Relaxed structures: Ba2PrCu3O7

In Ba2PrCu3O7, every Pr atom was replaced by La, Ce or Sm. Each began in the structure of Ba2PrCu3O7, and the atoms and the lattice relaxed within its symmetry.

Ba2PrCu3O7 (Pmmm), spin-polarized, relaxed in PBEsol (VASP):
{"group": "Pmmm", "cell": {"a": 3.829, "b": 3.915, "c": 11.491}, "sites": [["Ba", "2t", 0.5, 0.5, 0.1772], ["Cu", "1a", 0, 0, 0], ["Cu", "2q", 0, 0, 0.3511], ["O", "1e", 0, 0.5, 0], ["O", "2q", 0, 0, 0.1636], ["O", "2r", 0, 0.5, 0.3791], ["O", "2s", 0.5, 0, 0.3786], ["Pr", "1h", 0.5, 0.5, 0.5]]}

Ba2CeCu3O7 (Pmmm), relaxed in PBEsol (VASP):
{"group": "Pmmm", "cell": {"a": 3.835, "b": 3.923, "c": 11.498}, "sites": [["Ba", "2t", 0.5, 0.5, 0.1764], ["Ce", "1h", 0.5, 0.5, 0.5], ["Cu", "1a", 0, 0, 0], ["Cu", "2q", 0, 0, 0.3511], ["O", "1e", 0, 0.5, 0], ["O", "2q", 0, 0, 0.1634], ["O", "2r", 0, 0.5, 0.3792], ["O", "2s", 0.5, 0, 0.3789]]}
